Relaxed structures: CuFeCl3Br

In CuFeCl3Br, every Fe atom was replaced by Cr, Co or Ru. Each began in the structure of CuFeCl3Br, and the atoms and the lattice relaxed within its symmetry.

CuFeCl3Br (P1), spin-polarized, relaxed in HSE06:
12
Lattice="5.8426 -0.0136 0.0034 -0.0136 5.9364 0.0005 0.0196 0.2375 10.2958" pbc="T T T"
Cl 1.541 1.189 1.275
Cl 4.283 4.726 1.271
Fe 2.915 5.937 2.525
Br 4.252 1.465 3.811
Cl 1.734 4.585 3.822
Cu 2.929 3.065 5.133
Cl 1.378 1.883 6.417
Cl 4.465 4.269 6.424
Fe 0.011 3.094 7.671
Cl 4.672 1.729 8.971
Br 1.334 4.559 8.958
Cu 0.011 6.158 10.28

CuCrCl3Br (P1), spin-polarized, not the ground state, relaxed in r2SCAN:
12
Lattice="5.7192 0.039 -0.244 0.0613 4.9842 -0.0296 -0.4115 0.154 10.764" pbc="T T T"
Cl 4.37 3.902 1.048
Cl 1.538 1.141 1.295
Cr 2.829 4.701 2.481
Br 4.062 1.256 3.78
Cl 1.308 3.983 3.978
Cu 2.687 2.693 5.213
Cl 4.223 3.73 6.541
Cl 1.274 1.467 6.567
Cr -0.267 2.267 8
Cl 3.931 1.588 9.253
Br 1.027 3.806 9.269
Cu -0.41 0.259 10.731

CuCrCl3Br (P1), spin-polarized, not the ground state, relaxed in HSE06:
12
Lattice="6.0339 0.1857 -0.2305 0.1864 5.5179 -0.0668 -0.4094 0.0934 10.5438" pbc="T T T"
Cl 4.668 4.563 0.983
Cl 1.583 1.129 1.289
Cr 3.127 5.355 2.401
Br 4.231 1.401 3.68
Cl 1.683 4.484 3.877
Cu 2.892 2.935 5.096
Cl 1.353 1.758 6.403
Cl 4.488 4.027 6.412
Cr -0.188 2.55 7.821
Br 1.103 4.114 9.034
Cl 4.402 1.865 9.067
Cu 5.611 0.315 10.286
